Relaxed structures: ScInAl2O6

Films of ScInAl2O6 with (10-10) faces were cut to different thicknesses. Each has the bulk's composition, and bare surfaces. The in-plane lattice was held at the bulk's, and all atoms relaxed.

The (10-10) surface of ScInAl2O6 (P-3m1), 5.6 Å film, relaxed in PBEsol (VASP):
20
Lattice="3.2405 0 0 0 11.6949 0 0 0 17.6773" pbc="T T F"
O 0 1.347 6.429
O 0 4.725 6.624
Al 0 3.029 7.056
O 1.62 8.478 7.245
In 1.62 0.364 7.43
Sc 1.62 5.841 7.484
O 1.62 2.839 7.88
Al 0 8.709 7.929
O 0 10.725 8.024
O 0 6.774 8.359
O 1.62 4.921 9.319
O 1.62 0.97 9.654
Al 1.62 2.986 9.748
O 0 8.856 9.797
Sc 0 5.854 10.194
In 0 11.33 10.248
O 0 3.217 10.433
Al 1.62 8.666 10.621
O 1.62 6.97 11.054
O 1.62 10.348 11.248

The (10-10) surface of ScInAl2O6 (P-3m1), 8.4 Å film, relaxed in PBEsol (VASP):
30
Lattice="3.2405 0 0 0 11.6949 0 0 0 20.4836" pbc="T T F"
O 0 1.253 6.406
O 0 4.689 6.466
Al 0 2.978 6.877
In 1.62 0.177 7.366
Sc 1.62 5.637 7.482
O 1.62 8.634 7.462
O 1.62 2.992 7.712
Al 0 8.663 8.143
O 0 10.727 8.176
O 0 6.682 8.289
O 1.62 1.108 9.386
O 1.62 4.811 9.393
Al 1.62 2.963 9.588
O 0 8.72 10.041
In 0 0 10.242
Sc 0 5.847 10.242
O 0 2.975 10.442
Al 1.62 8.732 10.895
O 1.62 6.884 11.091
O 1.62 10.587 11.098
O 0 5.013 12.194
O 0 0.968 12.308
Al 0 3.032 12.341
O 1.62 8.703 12.771
O 1.62 3.061 13.022
Sc 1.62 6.058 13.002
In 1.62 11.518 13.117
Al 0 8.717 13.607
O 0 7.006 14.017
O 0 10.442 14.077

The (10-10) surface of ScInAl2O6 (P-3m1), 11.2 Å film, relaxed in PBEsol (VASP):
40
Lattice="3.2405 0 0 0 11.6949 0 0 0 23.29" pbc="T T F"
O 0 1.24 6.402
O 0 4.687 6.435
Al 0 2.973 6.836
In 1.62 0.143 7.355
Sc 1.62 5.587 7.487
O 1.62 8.675 7.521
O 1.62 3.035 7.671
Al 0 8.662 8.195
O 0 10.714 8.188
O 0 6.687 8.265
O 1.62 1.11 9.332
O 1.62 4.838 9.41
Al 1.62 2.982 9.526
O 0 8.655 10.126
Sc 0 5.995 10.236
In 0 11.682 10.202
O 0 2.934 10.375
Al 1.62 8.722 11.043
O 1.62 10.605 11.119
O 1.62 6.865 11.198
O 0 4.83 12.092
O 0 1.09 12.171
Al 0 2.973 12.247
O 1.62 8.761 12.915
In 1.62 0.013 13.088
Sc 1.62 5.7 13.054
O 1.62 3.04 13.164
Al 0 8.713 13.764
O 0 6.857 13.88
O 0 10.585 13.958
O 1.62 5.008 15.025
O 1.62 0.981 15.102
Al 1.62 3.033 15.095
O 0 8.66 15.619
O 0 3.02 15.769
Sc 0 6.108 15.803
In 0 11.552 15.935
Al 1.62 8.722 16.454
O 1.62 7.008 16.855
O 1.62 10.455 16.888
